Relaxed structures: AlN

In AlN, one N atom in 16 was replaced by C, O or S. All runs used one cell of 32 atoms, in which the atoms and the lattice relaxed.

C substituting for N in AlN (Fm-3m), 1 in 16, spin-polarized, relaxed in PBEsol (Quantum ESPRESSO):
{"group": "Im-3m", "cell": {"a": 8.127}, "sites": [["Al", "8c", 0.25, 0.25, 0.25], ["Al", "12d", 0, 0.25, 0.5], ["Al", "12e", 0, 0, 0.2498], ["C", "2a", 0, 0, 0], ["N", "6b", 0, 0, 0.5], ["N", "24h", 0, 0.2517, 0.2517]]}

O substituting for N in AlN (Fm-3m), 1 in 16, relaxed in PBEsol (Quantum ESPRESSO):
{"group": "Im-3m", "cell": {"a": 8.152}, "sites": [["Al", "8c", 0.25, 0.25, 0.25], ["Al", "12d", 0, 0.25, 0.5], ["Al", "12e", 0, 0, 0.257], ["N", "6b", 0, 0, 0.5], ["N", "24h", 0, 0.2485, 0.2485], ["O", "2a", 0, 0, 0]]}

S substituting for N in AlN (Fm-3m), 1 in 16, relaxed in PBEsol (Quantum ESPRESSO):
{"group": "Im-3m", "cell": {"a": 8.265}, "sites": [["Al", "8c", 0.25, 0.25, 0.25], ["Al", "12d", 0, 0.25, 0.5], ["Al", "12e", 0, 0, 0.2702], ["N", "6b", 0, 0, 0.5], ["N", "24h", 0, 0.2527, 0.2527], ["S", "2a", 0, 0, 0]]}
